Relaxed structures: Ta3Cu

In Ta3Cu, every Cu atom was replaced by Mn, Ni or Ru. Each began in the structure of Ta3Cu, and the atoms and the lattice relaxed within its symmetry.

Ta3Cu (P4/mmm), relaxed in LDA (VASP):
{"group": "P4/mmm", "cell": {"a": 3.27, "c": 5.923}, "sites": [["Cu", "1b", 0, 0, 0.5], ["Ta", "1a", 0, 0, 0], ["Ta", "2h", 0.5, 0.5, 0.2592]]}

Ta3Cu (P4/mmm), relaxed in OFR2 (VASP):
{"group": "P4/mmm", "cell": {"a": 3.286, "c": 6.028}, "sites": [["Cu", "1b", 0, 0, 0.5], ["Ta", "1a", 0, 0, 0], ["Ta", "2h", 0.5, 0.5, 0.259]]}

Ta3Cu (P4/mmm), relaxed in r2SCAN+rVV10 (our DFT code):
{"group": "P4/mmm", "cell": {"a": 3.285, "c": 6.047}, "sites": [["Cu", "1b", 0, 0, 0.5], ["Ta", "1a", 0, 0, 0], ["Ta", "2h", 0.5, 0.5, 0.2593]]}

Ta3Mn (P4/mmm), relaxed in r2SCAN+rVV10 (our DFT code):
{"group": "P4/mmm", "cell": {"a": 3.117, "c": 6.592}, "sites": [["Mn", "1b", 0, 0, 0.5], ["Ta", "1a", 0, 0, 0], ["Ta", "2h", 0.5, 0.5, 0.2729]]}

Ta3Mn (P4/mmm), relaxed in HSE06 (our DFT code):
{"group": "P4/mmm", "cell": {"a": 3.11, "c": 6.721}, "sites": [["Mn", "1b", 0, 0, 0.5], ["Ta", "1a", 0, 0, 0], ["Ta", "2h", 0.5, 0.5, 0.2774]]}

Ta3Ni (P4/mmm), relaxed in r2SCAN (our DFT code):
{"group": "P4/mmm", "cell": {"a": 3.24, "c": 6.153}, "sites": [["Ni", "1b", 0, 0, 0.5], ["Ta", "1a", 0, 0, 0], ["Ta", "2h", 0.5, 0.5, 0.2628]]}

Ta3Ni (P4/mmm), relaxed in PBEsol (our DFT code):
{"group": "P4/mmm", "cell": {"a": 3.232, "c": 6.082}, "sites": [["Ni", "1b", 0, 0, 0.5], ["Ta", "1a", 0, 0, 0], ["Ta", "2h", 0.5, 0.5, 0.2623]]}

Ta3Ni (P4/mmm), relaxed in LDA (VASP):
{"group": "P4/mmm", "cell": {"a": 3.218, "c": 6.007}, "sites": [["Ni", "1b", 0, 0, 0.5], ["Ta", "1a", 0, 0, 0], ["Ta", "2h", 0.5, 0.5, 0.2623]]}

Ta3Ni (P4/mmm), relaxed in OFR2 (VASP):
{"group": "P4/mmm", "cell": {"a": 3.232, "c": 6.116}, "sites": [["Ni", "1b", 0, 0, 0.5], ["Ta", "1a", 0, 0, 0], ["Ta", "2h", 0.5, 0.5, 0.2626]]}

Ta3Ni (P4/mmm), relaxed in r2SCAN+rVV10 (our DFT code):
{"group": "P4/mmm", "cell": {"a": 3.232, "c": 6.13}, "sites": [["Ni", "1b", 0, 0, 0.5], ["Ta", "1a", 0, 0, 0], ["Ta", "2h", 0.5, 0.5, 0.263]]}

Ta3Ni (P4/mmm), relaxed in HSE06 (our DFT code):
{"group": "P4/mmm", "cell": {"a": 3.242, "c": 6.15}, "sites": [["Ni", "1b", 0, 0, 0.5], ["Ta", "1a", 0, 0, 0], ["Ta", "2h", 0.5, 0.5, 0.2623]]}

Ta3Ru (P4/mmm), relaxed in r2SCAN+rVV10 (our DFT code):
{"group": "P4/mmm", "cell": {"a": 3.192, "c": 6.539}, "sites": [["Ru", "1b", 0, 0, 0.5], ["Ta", "1a", 0, 0, 0], ["Ta", "2h", 0.5, 0.5, 0.2575]]}
